Crystal record: Pb2Sc2STe4 (R3m)

This crystal was derived from Ge2Bi2STe4 (R3m; itself made from Ge2Bi2Te5 by substitution) by replacing Ge by Pb, then replacing Bi by Sc.

Method
Our DFT code relaxed the cell in r2SCAN+rVV10, with our DFT code's soft PAW datasets, plane waves to 500 eV, Gaussian smearing of 0.1 eV. A copy was also relaxed with rVV10 (our DFT code).

Computing times, on virtual CPUs of a shared AMD EPYC server
Method | k-points | One run
r2SCAN+rVV10 (our DFT code) | 7×7×7 | 3.2 min on 2 CPUs
rVV10 (our DFT code) | 7×7×7 | 91 s on 1 CPU
r2SCAN (our DFT code) | 7×7×7 | 1.9 min on 1 CPU
TASK (VASP) | 7×7×7 | not given
One run is the wall time to compute the 9-atom cell from scratch, at fixed geometry with those k-points, plus any analysis of its bands, orbitals and charges, which differs between methods.

The formation energy's elemental references include the S8 molecule. The density of states is a broadened average over interpolated bands, and can be 20% or more from the value at the Fermi level itself.

Structure
{"space_group": "R3m (No. 160, hexagonal axes)", "abc_angstrom": [4.176, 4.176, 55.287], "angles": [90, 90, 120], "sites": [["S", "3a", 0, 0, 0.6101], ["Pb", "3a", 0, 0, 0.92], ["Pb", "3a", 0, 0, 0.5055], ["Te", "3a", 0, 0, 0.3927], ["Te", "3a", 0, 0, 0.204], ["Te", "3a", 0, 0, 0.7871], ["Te", "3a", 0, 0, 0.9978], ["Sc", "3a", 0, 0, 0.0921], ["Sc", "3a", 0, 0, 0.6909]]}

Properties
Property | Method and value
Formation energy (eV/atom) | r2SCAN+rVV10 gives −0.965, rVV10 gives −0.798
Volume per atom (Å³) | r2SCAN+rVV10 gives 30.92, rVV10 gives 31.82
Bulk modulus (GPa) | rVV10 gives 30
Density of states at E_F (states/eV per atom) | r2SCAN+rVV10 gives 0.17, rVV10 gives 0.20
Shear modulus (GPa) | rVV10 gives 13
Highest phonon at Γ (cm⁻¹) | r2SCAN+rVV10 gives 246, rVV10 gives 227

It has no band gap in r2SCAN+rVV10, and the states at the Fermi level are mainly Sc d and S p.

Stability
At 0 K, r2SCAN+rVV10 finds no imaginary vibration at the zone centre.